Relaxed structures: NbMoPd2Si2

Films of NbMoPd2Si2 with (100) faces were cut to different thicknesses. Each has the bulk's composition, and bare surfaces. Indices refer to the conventional cell of the ordered crystal (Pmn21). The in-plane lattice was held at the bulk's, and all atoms relaxed.

The (100) surface of NbMoPd2Si2 (Pmn21), 3.7 Å film, relaxed in PBE (Quantum ESPRESSO):
12
Lattice="6.4534 0 0 0 7.4834 0 0 0 14.8591" pbc="T T F"
Pd 0.883 7.279 6.03
Pd 3.519 4.385 6.226
Si 5.927 3.943 6.344
Si 3.123 6.86 6.608
Nb 5.113 1.317 6.954
Mo 1.144 2.408 7.404
Mo 5.309 6.149 7.455
Nb 1.34 5.058 7.906
Si 3.331 3.119 8.251
Si 0.526 0.201 8.515
Pd 2.934 0.643 8.634
Pd 5.57 3.537 8.829

The (100) surface of NbMoPd2Si2 (Pmn21), 5.6 Å film, relaxed in PBE (Quantum ESPRESSO):
18
Lattice="6.4534 0 0 0 7.4834 0 0 0 16.7182" pbc="T T F"
Si 6.331 4.625 6.332
Si 3.12 6.54 6.362
Pd 3.878 4.286 6.493
Pd 0.648 6.902 6.493
Nb 4.71 1.074 6.782
Mo 1.419 2.703 6.836
Pd 2.519 0.34 8.359
Si 0.286 1.062 8.359
Si 3.404 2.707 8.359
Pd 5.69 3.407 8.359
Nb 1.712 4.871 8.359
Mo 4.941 6.445 8.359
Nb 4.71 1.074 9.936
Mo 1.419 2.703 9.883
Pd 3.878 4.286 10.225
Pd 0.648 6.902 10.225
Si 6.331 4.625 10.386
Si 3.12 6.54 10.356

The (100) surface of NbMoPd2Si2 (Pmn21), 7.4 Å film, relaxed in PBE (Quantum ESPRESSO):
24
Lattice="6.4534 0 0 0 7.4834 0 0 0 18.5773" pbc="T T F"
Si 6.308 4.667 6.414
Si 3.142 6.517 6.39
Pd 3.941 4.262 6.489
Pd 0.749 6.913 6.479
Nb 4.729 1.041 6.738
Mo 1.434 2.726 6.857
Si 0.276 1.043 8.301
Si 3.408 2.711 8.298
Nb 1.751 4.891 8.313
Mo 5.033 6.398 8.277
Pd 2.63 0.422 8.417
Pd 5.772 3.31 8.46
Pd 0.682 7.051 10.118
Pd 3.823 4.163 10.16
Nb 4.702 1.149 10.264
Mo 1.421 2.656 10.301
Si 6.177 4.784 10.277
Si 3.046 6.453 10.279
Mo 5.019 6.467 11.72
Nb 1.724 4.783 11.839
Pd 2.513 0.521 12.089
Pd 5.704 3.171 12.098
Si 0.145 0.926 12.163
Si 3.311 2.775 12.187
